Cubic PdPtCu6 from first principles

PdPtCu6 was modelled from AuCu3 (Pm-3m) by replacing Au by Pt, then replacing 50% of the Pt by Pd in an ordered pattern.

We optimised the atoms and lattice with plane-wave PBE, keeping the symmetry. For comparison we relaxed it with the machine-learned potential PET-OMat-S and r2SCAN.

Computing times, on virtual CPUs of a shared Intel Xeon (Granite Rapids) server
Method | k-points | One run
PBE | 10×10×10 | 57 s on 1 CPU
r2SCAN | 10×10×10 | 41 s on 1 CPU
PET-OMat-S | n/a | 1 s on 1 CPU
One run is the wall time to compute the 8-atom cell from scratch, at fixed geometry with those k-points, plus any analysis of its bands, orbitals and charges, which differs between methods.

The density of states is a broadened average over interpolated bands, and can be 20% or more from the value at the Fermi level itself.

Property | PBE | PET-OMat-S | r2SCAN
Formation energy (eV/atom) | −0.122 | −0.132 | −0.137
Volume per atom (Å³) | 12.91 | 12.80 | 12.44
Bulk modulus (GPa) | 159 | 164 | 180
Density of states within 0.4 eV of E_F (states/eV per atom) | 0.40 | n/a | 0.36
Shear modulus (GPa) | 51 | 58 | 56

It has no band gap in PBE.

At 0 K, PBE finds no imaginary vibration at the zone centre. Its PBE energy of mixing from PtCu3 and PdCu3 in the Pm-3m structure is −5 meV/atom.

The crystal is cubic, Fm-3m (No. 225), with a = 7.447 Å. Its sites are Cu 24d (0, 1/4, 1/4); Pd 4a (0, 0, 0); Pt 4b (0, 0, 1/2).